Relaxed structures: YPt4GaAl2

One point defect at a time was put into YPt4GaAl2: Ga vacancy; Al-on-Ga antisite; Y vacancy. The perfect cell has 32 atoms. Its lattice was held, and the atoms relaxed.

YPt4GaAl2 (R-3m), relaxed in r2SCAN:
{"group": "R-3m", "cell": {"a": 4.255, "c": 25.86}, "sites": [["Al", "6c", 0, 0, 0.244], ["Ga", "3b", 0, 0, 0.5], ["Pt", "6c", 0, 0, 0.1345], ["Pt", "6c", 0, 0, 0.403], ["Y", "3a", 0, 0, 0]]}

YPt4GaAl2 (R-3m), relaxed in PBEsol:
{"group": "R-3m", "cell": {"a": 4.253, "c": 25.423}, "sites": [["Al", "6c", 0, 0, 0.2453], ["Ga", "3b", 0, 0, 0.5], ["Pt", "6c", 0, 0, 0.1339], ["Pt", "6c", 0, 0, 0.402], ["Y", "3a", 0, 0, 0]]}

A neutral Ga vacancy in YPt4GaAl2 (R-3m), 32-atom cell, relaxed in r2SCAN:
{"group": "R-3m", "cell": {"a": 8.509, "c": 25.86}, "sites": [["Al", "6c", 0, 0, 0.2592], ["Al", "18h", 0.0035, 0.5017, 0.7406], ["Ga", "9e", 0, 0.5, 0], ["Pt", "6c", 0, 0, 0.0895], ["Pt", "6c", 0, 0, 0.3673], ["Pt", "18h", 0.0007, 0.5003, 0.9026], ["Pt", "18h", 0.0014, 0.5007, 0.6359], ["Y", "3b", 0, 0, 0.5], ["Y", "9d", 0, 0.5, 0.5]]}

A neutral Ga vacancy in YPt4GaAl2 (R-3m), 32-atom cell, relaxed in PBEsol:
{"group": "R-3m", "cell": {"a": 8.507, "c": 25.423}, "sites": [["Al", "6c", 0, 0, 0.2418], ["Al", "18h", 0.0032, 0.5016, 0.242], ["Ga", "9d", 0, 0.5, 0.5], ["Pt", "6c", 0, 0, 0.132], ["Pt", "6c", 0, 0, 0.4106], ["Pt", "18h", 0.0008, 0.5004, 0.4016], ["Pt", "18h", 0.0017, 0.5008, 0.1354], ["Y", "3a", 0, 0, 0], ["Y", "9e", 0, 0.5, 0]]}

A neutral Al-on-Ga antisite in YPt4GaAl2 (R-3m), 32-atom cell, relaxed in r2SCAN:
{"group": "R-3m", "cell": {"a": 8.509, "c": 25.86}, "sites": [["Al", "3a", 0, 0, 0], ["Al", "6c", 0, 0, 0.2555], ["Al", "18h", 0.0009, 0.5005, 0.7433], ["Ga", "9e", 0, 0.5, 0], ["Pt", "6c", 0, 0, 0.0967], ["Pt", "6c", 0, 0, 0.3654], ["Pt", "18h", 0.0001, 0.5, 0.9031], ["Pt", "18h", 0.0015, 0.5008, 0.6349], ["Y", "3b", 0, 0, 0.5], ["Y", "9d", 0, 0.5, 0.5]]}

A neutral Al-on-Ga antisite in YPt4GaAl2 (R-3m), 32-atom cell, relaxed in PBEsol:
{"group": "R-3m", "cell": {"a": 8.507, "c": 25.423}, "sites": [["Al", "3b", 0, 0, 0.5], ["Al", "6c", 0, 0, 0.2457], ["Al", "18h", 0.0008, 0.5004, 0.2447], ["Ga", "9d", 0, 0.5, 0.5], ["Pt", "6c", 0, 0, 0.134], ["Pt", "6c", 0, 0, 0.4024], ["Pt", "18h", 0.0001, 0.5, 0.4021], ["Pt", "18h", 0.0014, 0.5007, 0.1342], ["Y", "3a", 0, 0, 0], ["Y", "9e", 0, 0.5, 0]]}

A neutral Y vacancy in YPt4GaAl2 (R-3m), 32-atom cell, relaxed in r2SCAN:
{"group": "R-3m", "cell": {"a": 8.509, "c": 25.86}, "sites": [["Al", "6c", 0, 0, 0.242], ["Al", "18h", 0.0053, 0.5026, 0.7533], ["Ga", "3b", 0, 0, 0.5], ["Ga", "9d", 0, 0.5, 0.5], ["Pt", "6c", 0, 0, 0.1346], ["Pt", "6c", 0, 0, 0.4032], ["Pt", "18h", 0.003, 0.5015, 0.1345], ["Pt", "18h", 0.0055, 0.5028, 0.4031], ["Y", "9e", 0, 0.5, 0]]}

A neutral Y vacancy in YPt4GaAl2 (R-3m), 32-atom cell, relaxed in PBEsol:
{"group": "R-3m", "cell": {"a": 8.507, "c": 25.423}, "sites": [["Al", "6c", 0, 0, 0.2428], ["Al", "18h", 0.006, 0.503, 0.7512], ["Ga", "3b", 0, 0, 0.5], ["Ga", "9d", 0, 0.5, 0.5], ["Pt", "6c", 0, 0, 0.1339], ["Pt", "6c", 0, 0, 0.4023], ["Pt", "18h", 0.003, 0.5015, 0.1336], ["Pt", "18h", 0.0054, 0.5027, 0.4019], ["Y", "9e", 0, 0.5, 0]]}
